Relaxed structures: HfNb2Si2C5

In HfNb2Si2C5, one Nb atom in 6 (site 1 of 2) was replaced by V or Y. All runs used one cell of 30 atoms, in which the atoms and the lattice relaxed.

HfNb2Si2C5 (Cm), relaxed in r2SCAN:
{"group": "Cm", "cell": {"a": 5.695, "b": 3.289, "c": 14.035, "beta": 97.85}, "sites": [["C", "2a", 0.0006, 0, 0.0033], ["C", "2a", 0.0938, 0.5, 0.7796], ["C", "2a", 0.131, 0, 0.3933], ["C", "2a", 0.3688, 0.5, 0.6057], ["C", "2a", 0.4046, 0, 0.2155], ["Hf", "2a", 0.4485, 0.5, 0.8431], ["Nb", "2a", 0.3172, 0.5, 0.4515], ["Nb", "2a", 0.352, 0, 0.0573], ["Si", "2a", 0.0493, 0.5, 0.6469], ["Si", "2a", 0.0842, 0, 0.2539]]}

HfNb2Si2C5 (Cm), relaxed in r2SCAN+rVV10+SOC:
{"group": "Cm", "cell": {"a": 5.684, "b": 3.282, "c": 14.009, "beta": 97.85}, "sites": [["C", "2a", 0.0005, 0, 0.0031], ["C", "2a", 0.0938, 0.5, 0.7797], ["C", "2a", 0.1311, 0, 0.3932], ["C", "2a", 0.3687, 0.5, 0.6058], ["C", "2a", 0.4047, 0, 0.2155], ["Hf", "2a", 0.4486, 0.5, 0.8433], ["Nb", "2a", 0.3173, 0.5, 0.4515], ["Nb", "2a", 0.352, 0, 0.0572], ["Si", "2a", 0.0492, 0.5, 0.6469], ["Si", "2a", 0.0843, 0, 0.2538]]}

V substituting for Nb (site 1 of 2) in HfNb2Si2C5 (Cm), 1 in 6, relaxed in r2SCAN:
30
Lattice="4.9068 -2.833 -0.0038 0.0004 5.6666 0.0019 -1.6437 0.949 13.8208" pbc="T T T"
C 0.07 -0.04 0.107
C 3.195 -0.04 0.105
C 1.633 2.92 0.106
V 1.632 -0.942 0.781
Nb -0.003 1.891 0.786
Nb 3.268 1.891 0.784
C 1.631 -0.942 2.898
C -0.005 1.892 2.956
C 3.267 1.892 2.954
Si 0.008 -0.004 3.467
Si 3.255 -0.004 3.465
Si 1.632 2.85 3.467
C 0.005 -0.003 5.404
C 3.26 -0.003 5.402
C 1.632 2.845 5.403
Nb 3.276 -1.891 6.225
Nb 1.633 0.956 6.227
Nb -0.011 3.775 6.229
C 3.267 -1.886 8.371
C 1.632 0.946 8.373
C -0.002 3.78 8.375
Si 1.633 -0.943 8.949
Si -0.003 1.891 8.947
Si 3.268 1.891 8.945
C 1.634 -0.943 10.794
C -0.003 1.892 10.794
C 3.268 1.89 10.792
Hf 3.271 -1.888 11.69
Hf 1.632 0.946 11.691
Hf -0.003 3.781 11.693

V substituting for Nb (site 1 of 2) in HfNb2Si2C5 (Cm), 1 in 6, relaxed in PBEsol:
30
Lattice="4.8798 -2.8173 -0.0054 0.0005 5.6355 0.0027 -1.6381 0.9458 13.7748" pbc="T T T"
C 0.072 -0.041 0.118
C 3.171 -0.042 0.114
C 1.622 2.91 0.116
V 1.621 -0.936 0.792
Nb -0.005 1.882 0.785
Nb 3.248 1.881 0.782
C 1.619 -0.935 2.879
C -0.007 1.883 2.937
C 3.246 1.883 2.934
Si 0.004 -0.002 3.443
Si 3.235 -0.002 3.44
Si 1.62 2.835 3.442
C -0.001 0.001 5.384
C 3.242 0.001 5.379
C 1.62 2.828 5.382
Nb 3.251 -1.877 6.203
Nb 1.621 0.948 6.206
Nb -0.01 3.758 6.209
C 3.25 -1.876 8.339
C 1.623 0.941 8.342
C -0.002 3.759 8.345
Si 1.624 -0.938 8.907
Si -0.003 1.881 8.908
Si 3.25 1.881 8.905
C 1.626 -0.939 10.759
C -0.002 1.882 10.761
C 3.25 1.88 10.758
Hf 3.253 -1.878 11.668
Hf 1.623 0.94 11.67
Hf -0.002 3.76 11.672

V substituting for Nb (site 1 of 2) in HfNb2Si2C5 (Cm), 1 in 6, relaxed in r2SCAN+rVV10+SOC:
30
Lattice="4.8968 -2.8271 -0.0034 0.0004 5.655 0.0017 -1.6395 0.9465 13.7969" pbc="T T T"
C 0.072 -0.041 0.106
C 3.187 -0.041 0.103
C 1.63 2.916 0.105
V 1.629 -0.941 0.78
Nb -0.002 1.887 0.782
Nb 3.262 1.887 0.781
C 1.629 -0.94 2.891
C -0.003 1.887 2.949
C 3.261 1.887 2.947
Si 0.009 -0.005 3.458
Si 3.25 -0.005 3.456
Si 1.629 2.843 3.458
C 0.006 -0.004 5.393
C 3.254 -0.003 5.39
C 1.631 2.838 5.392
Nb 3.27 -1.888 6.216
Nb 1.63 0.953 6.218
Nb -0.01 3.767 6.219
C 3.259 -1.882 8.358
C 1.628 0.944 8.36
C -0.003 3.773 8.362
Si 1.629 -0.94 8.934
Si -0.004 1.888 8.932
Si 3.26 1.887 8.931
C 1.63 -0.941 10.778
C -0.003 1.888 10.778
C 3.261 1.887 10.776
Hf 3.263 -1.884 11.674
Hf 1.628 0.944 11.675
Hf -0.003 3.773 11.677

Y substituting for Nb (site 1 of 2) in HfNb2Si2C5 (Cm), 1 in 6, relaxed in r2SCAN:
30
Lattice="4.9793 -2.8748 0.0004 -0.0006 5.7486 -0.0002 -1.6591 0.9579 13.9697" pbc="T T T"
Y 1.658 -0.957 0.818
Nb -0.002 1.917 0.785
Nb 3.318 1.917 0.785
C -0.002 1.917 3.017
C 3.318 1.917 3.018
C 1.658 -0.957 3.15
Si 0.007 -0.004 3.593
Si 3.31 -0.005 3.594
Si 1.658 2.885 3.593
C -0.009 0.005 5.537
C 3.331 0.003 5.538
C 1.662 2.862 5.538
Nb 3.315 -1.914 6.326
Nb 1.661 0.949 6.322
Nb 0.009 3.835 6.321
C 3.319 -1.916 8.482
C 1.661 0.957 8.48
C 0.001 3.832 8.48
Si 1.659 -0.958 9.023
Si 0.002 1.915 9.024
Si 3.321 1.915 9.024
C 1.659 -0.958 10.88
C 0.002 1.913 10.88
C 3.323 1.915 10.88
Hf 3.309 -1.91 11.719
Hf 1.673 0.964 11.722
Hf 0.001 3.818 11.722
C 3.132 -1.808 13.923
C 1.846 1.067 13.926
C -0.002 3.616 13.926

Y substituting for Nb (site 1 of 2) in HfNb2Si2C5 (Cm), 1 in 6, relaxed in PBEsol:
30
Lattice="4.9469 -2.8561 -0.0048 0.0001 5.7125 0.0024 -1.6593 0.958 13.9387" pbc="T T T"
Y 1.642 -0.948 0.81
Nb -0.007 1.907 0.797
Nb 3.292 1.909 0.795
C -0.006 1.908 3.011
C 3.292 1.907 3.009
C 1.643 -0.949 3.133
Si 0.001 0 3.57
Si 3.287 -0.001 3.568
Si 1.644 2.867 3.571
C -0.01 0.006 5.523
C 3.301 0.004 5.522
C 1.647 2.851 5.525
Nb 3.293 -1.901 6.31
Nb 1.646 0.95 6.309
Nb 0 3.812 6.312
C 3.292 -1.901 8.451
C 1.645 0.954 8.452
C -0.004 3.811 8.455
Si 1.643 -0.949 8.991
Si -0.003 1.906 8.993
Si 3.294 1.906 8.991
C 1.645 -0.95 10.85
C 3.298 1.905 10.85
C -0.001 1.904 10.852
Hf 3.285 -1.897 11.707
Hf 1.658 0.959 11.713
Hf -0.001 3.798 11.715
C 3.095 -1.787 13.893
C 1.817 1.07 13.901
C -0.018 3.604 13.904

Y substituting for Nb (site 1 of 2) in HfNb2Si2C5 (Cm), 1 in 6, relaxed in r2SCAN+rVV10+SOC:
30
Lattice="4.9675 -2.868 -0.0011 -0.0002 5.7357 0.0006 -1.6582 0.9574 13.9485" pbc="T T T"
Y 1.653 -0.955 0.813
Nb -0.002 1.913 0.784
Nb 3.31 1.913 0.784
C -0.002 1.913 3.013
C 3.31 1.913 3.012
C 1.654 -0.955 3.142
Si 0.006 -0.003 3.584
Si 3.302 -0.004 3.584
Si 1.654 2.878 3.585
C -0.011 0.006 5.526
C 3.321 0.005 5.526
C 1.656 2.857 5.527
Nb 3.305 -1.908 6.316
Nb 1.655 0.948 6.314
Nb 0.007 3.828 6.315
C 3.31 -1.911 8.469
C 1.655 0.956 8.468
C 0 3.824 8.469
Si 1.654 -0.955 9.009
Si 0 1.912 9.011
Si 3.312 1.912 9.01
C 1.653 -0.955 10.864
C 0.001 1.91 10.865
C 3.313 1.912 10.864
Hf 3.3 -1.905 11.704
Hf 1.667 0.962 11.707
Hf 0 3.811 11.707
C 3.121 -1.802 13.899
C 1.837 1.066 13.902
C -0.005 3.611 13.903

Y substituting for Nb (site 1 of 2) in HfNb2Si2C5 (Cm), 1 in 6, relaxed in HSE06:
30
Lattice="4.9689 -2.8688 -0.0016 0.0003 5.738 0.0008 -1.6597 0.9582 13.9256" pbc="T T T"
Y 1.656 -0.956 0.815
Nb 0 1.913 0.789
Nb 3.313 1.913 0.789
C -0.001 1.913 3.01
C 3.312 1.913 3.009
C 1.655 -0.956 3.139
Si 0.008 -0.004 3.581
Si 3.303 -0.005 3.581
Si 1.656 2.88 3.582
C -0.011 0.006 5.53
C 3.323 0.006 5.531
C 1.657 2.857 5.531
Nb 3.305 -1.908 6.297
Nb 1.655 0.948 6.295
Nb 0.007 3.83 6.296
C 3.308 -1.91 8.441
C 1.654 0.958 8.441
C -0.002 3.827 8.442
Si 1.652 -0.954 8.985
Si -0.002 1.913 8.987
Si 3.311 1.915 8.986
C 1.651 -0.953 10.841
C -0.002 1.912 10.842
C 3.313 1.915 10.841
Hf 3.298 -1.904 11.681
Hf 1.666 0.964 11.683
Hf -0.002 3.813 11.684
C 3.116 -1.799 13.894
C 1.845 1.07 13.896
C -0.004 3.605 13.896

Y substituting for Nb (site 1 of 2) in HfNb2Si2C5 (Cm), 1 in 6, relaxed in HISS:
30
Lattice="4.9609 -2.8642 0.0015 -0.0007 5.7271 -0.0008 -1.6505 0.9529 13.8639" pbc="T T T"
Y 1.654 -0.955 0.813
Nb 0 1.908 0.779
Nb 3.307 1.909 0.779
C -0.001 1.909 2.996
C 3.306 1.909 2.997
C 1.653 -0.954 3.132
Si 0.008 -0.005 3.57
Si 3.298 -0.006 3.572
Si 1.653 2.874 3.571
C -0.012 0.007 5.507
C 3.326 0.005 5.507
C 1.658 2.844 5.507
Nb 3.297 -1.904 6.271
Nb 1.657 0.936 6.266
Nb 0.017 3.824 6.265
C 3.308 -1.91 8.41
C 1.656 0.954 8.408
C 0.001 3.816 8.407
Si 1.653 -0.954 8.949
Si 0.002 1.907 8.952
Si 3.31 1.908 8.953
C 1.651 -0.953 10.797
C 0.002 1.905 10.796
C 3.312 1.909 10.797
Hf 3.295 -1.902 11.623
Hf 1.668 0.961 11.625
Hf 0.001 3.802 11.624
C 3.118 -1.8 13.834
C 1.85 1.064 13.835
C 0.003 3.593 13.834
